Relaxed structures: TiYAl2O6

Shear strain was applied to TiYAl2O6 between [1-100] and [0001]. The strain is the decrease of the right angle between them, in hundredths of a radian. Only the atoms relaxed in the strained cells.

TiYAl2O6 (P-3m1), +2.25% shear strain between [1-100] and [0001], spin-polarized, relaxed in PBE (VASP):
{"group": "C2/m", "cell": {"a": 5.735, "b": 3.311, "c": 11.648, "beta": 91.29}, "sites": [["Al", "4i", 0.1659, 0.5, 0.2412], ["O", "4i", 0.0006, 0, 0.7588], ["O", "4i", 0.1647, 0.5, 0.4018], ["O", "4i", 0.1665, 0.5, 0.0818], ["Ti", "2a", 0, 0, 0], ["Y", "2c", 0, 0, 0.5]]}

TiYAl2O6 (P-3m1), +4.5% shear strain between [1-100] and [0001], spin-polarized, relaxed in PBE (VASP):
{"group": "C2/m", "cell": {"a": 5.736, "b": 3.311, "c": 11.65, "beta": 92.58}, "sites": [["Al", "4i", 0.1651, 0.5, 0.2413], ["O", "4i", 0.001, 0, 0.7587], ["O", "4i", 0.1626, 0.5, 0.4018], ["O", "4i", 0.1661, 0.5, 0.0819], ["Ti", "2a", 0, 0, 0], ["Y", "2c", 0, 0, 0.5]]}

TiYAl2O6 (P-3m1), +6.75% shear strain between [1-100] and [0001], spin-polarized, relaxed in PBE (VASP):
{"group": "C2/m", "cell": {"a": 5.738, "b": 3.311, "c": 11.654, "beta": 93.87}, "sites": [["Al", "4i", 0.1642, 0.5, 0.2416], ["O", "4i", 0.0014, 0, 0.7584], ["O", "4i", 0.1603, 0.5, 0.4019], ["O", "4i", 0.1653, 0.5, 0.0822], ["Ti", "2a", 0, 0, 0], ["Y", "2c", 0, 0, 0.5]]}
